Relaxed structures: Pd7Al

In Pd7Al, every Al atom was replaced by Cd or Tl. Each began in the structure of Pd7Al, and the atoms and the lattice relaxed within its symmetry.

Pd7Al (Fm-3m), relaxed in PBEsol (our DFT code):
{"group": "Fm-3m", "cell": {"a": 7.724}, "sites": [["Al", "4b", 0, 0, 0.5], ["Pd", "4a", 0, 0, 0], ["Pd", "24d", 0, 0.25, 0.25]]}

Pd7Al (Fm-3m), relaxed in LDA (VASP):
{"group": "Fm-3m", "cell": {"a": 7.663}, "sites": [["Al", "4b", 0, 0, 0.5], ["Pd", "4a", 0, 0, 0], ["Pd", "24d", 0, 0.25, 0.25]]}

Pd7Al (Fm-3m), relaxed in r2SCAN+D3(BJ) (our DFT code):
{"group": "Fm-3m", "cell": {"a": 7.732}, "sites": [["Al", "4b", 0, 0, 0.5], ["Pd", "4a", 0, 0, 0], ["Pd", "24d", 0, 0.25, 0.25]]}

Pd7Al (Fm-3m), relaxed in OFR2 (VASP):
{"group": "Fm-3m", "cell": {"a": 7.732}, "sites": [["Al", "4b", 0, 0, 0.5], ["Pd", "4a", 0, 0, 0], ["Pd", "24d", 0, 0.25, 0.25]]}

Pd7Al (Fm-3m), relaxed in HSE06 (our DFT code):
{"group": "Fm-3m", "cell": {"a": 7.773}, "sites": [["Al", "4b", 0, 0, 0.5], ["Pd", "4a", 0, 0, 0], ["Pd", "24d", 0, 0.25, 0.25]]}

Pd7Al (Fm-3m), relaxed in rev-vdW-DF2 (CP2K):
{"group": "Fm-3m", "cell": {"a": 7.821}, "sites": [["Al", "4b", 0, 0, 0.5], ["Pd", "4a", 0, 0, 0], ["Pd", "24d", 0, 0.25, 0.25]]}

Pd7Cd (Fm-3m), relaxed in LDA (VASP):
{"group": "Fm-3m", "cell": {"a": 7.761}, "sites": [["Cd", "4b", 0, 0, 0.5], ["Pd", "4a", 0, 0, 0], ["Pd", "24d", 0, 0.25, 0.25]]}

Pd7Cd (Fm-3m), relaxed in r2SCAN+D3(BJ) (our DFT code):
{"group": "Fm-3m", "cell": {"a": 7.841}, "sites": [["Cd", "4b", 0, 0, 0.5], ["Pd", "4a", 0, 0, 0], ["Pd", "24d", 0, 0.25, 0.25]]}

Pd7Cd (Fm-3m), relaxed in OFR2 (VASP):
{"group": "Fm-3m", "cell": {"a": 7.842}, "sites": [["Cd", "4b", 0, 0, 0.5], ["Pd", "4a", 0, 0, 0], ["Pd", "24d", 0, 0.25, 0.25]]}

Pd7Cd (Fm-3m), relaxed in HSE06 (our DFT code):
{"group": "Fm-3m", "cell": {"a": 7.898}, "sites": [["Cd", "4b", 0, 0, 0.5], ["Pd", "4a", 0, 0, 0], ["Pd", "24d", 0, 0.25, 0.25]]}

Pd7Tl (Fm-3m), relaxed in PBEsol (our DFT code):
{"group": "Fm-3m", "cell": {"a": 7.882}, "sites": [["Pd", "4a", 0, 0, 0], ["Pd", "24d", 0, 0.25, 0.25], ["Tl", "4b", 0, 0, 0.5]]}

Pd7Tl (Fm-3m), relaxed in LDA (VASP):
{"group": "Fm-3m", "cell": {"a": 7.818}, "sites": [["Pd", "4a", 0, 0, 0], ["Pd", "24d", 0, 0.25, 0.25], ["Tl", "4b", 0, 0, 0.5]]}

Pd7Tl (Fm-3m), relaxed in r2SCAN+D3(BJ) (our DFT code):
{"group": "Fm-3m", "cell": {"a": 7.901}, "sites": [["Pd", "4a", 0, 0, 0], ["Pd", "24d", 0, 0.25, 0.25], ["Tl", "4b", 0, 0, 0.5]]}

Pd7Tl (Fm-3m), relaxed in OFR2 (VASP):
{"group": "Fm-3m", "cell": {"a": 7.898}, "sites": [["Pd", "4a", 0, 0, 0], ["Pd", "24d", 0, 0.25, 0.25], ["Tl", "4b", 0, 0, 0.5]]}

Pd7Tl (Fm-3m), relaxed in HSE06 (our DFT code):
{"group": "Fm-3m", "cell": {"a": 7.945}, "sites": [["Pd", "4a", 0, 0, 0], ["Pd", "24d", 0, 0.25, 0.25], ["Tl", "4b", 0, 0, 0.5]]}

Pd7Tl (Fm-3m), relaxed in rev-vdW-DF2 (CP2K):
{"group": "Fm-3m", "cell": {"a": 7.997}, "sites": [["Pd", "4a", 0, 0, 0], ["Pd", "24d", 0, 0.25, 0.25], ["Tl", "4b", 0, 0, 0.5]]}

Pd7Tl (Fm-3m), held on the lattice of Pd7Al, relaxed in r2SCAN (our DFT code):
{"group": "Fm-3m", "cell": {"a": 7.779}, "sites": [["Pd", "4a", 0, 0, 0], ["Pd", "24d", 0, 0.25, 0.25], ["Tl", "4b", 0, 0, 0.5]]}

Pd7Tl (Fm-3m), held on the lattice of Pd7Al, relaxed in PBEsol (our DFT code):
{"group": "Fm-3m", "cell": {"a": 7.724}, "sites": [["Pd", "4a", 0, 0, 0], ["Pd", "24d", 0, 0.25, 0.25], ["Tl", "4b", 0, 0, 0.5]]}

Pd7Tl (Fm-3m), held on the lattice of Pd7Al, relaxed in LDA (VASP):
{"group": "Fm-3m", "cell": {"a": 7.663}, "sites": [["Pd", "4a", 0, 0, 0], ["Pd", "24d", 0, 0.25, 0.25], ["Tl", "4b", 0, 0, 0.5]]}

Pd7Tl (Fm-3m), held on the lattice of Pd7Al, relaxed in r2SCAN+D3(BJ) (our DFT code):
{"group": "Fm-3m", "cell": {"a": 7.732}, "sites": [["Pd", "4a", 0, 0, 0], ["Pd", "24d", 0, 0.25, 0.25], ["Tl", "4b", 0, 0, 0.5]]}

Pd7Tl (Fm-3m), held on the lattice of Pd7Al, relaxed in OFR2 (VASP):
{"group": "Fm-3m", "cell": {"a": 7.732}, "sites": [["Pd", "4a", 0, 0, 0], ["Pd", "24d", 0, 0.25, 0.25], ["Tl", "4b", 0, 0, 0.5]]}

Pd7Tl (Fm-3m), held on the lattice of Pd7Al, relaxed in HSE06 (our DFT code):
{"group": "Fm-3m", "cell": {"a": 7.773}, "sites": [["Pd", "4a", 0, 0, 0], ["Pd", "24d", 0, 0.25, 0.25], ["Tl", "4b", 0, 0, 0.5]]}
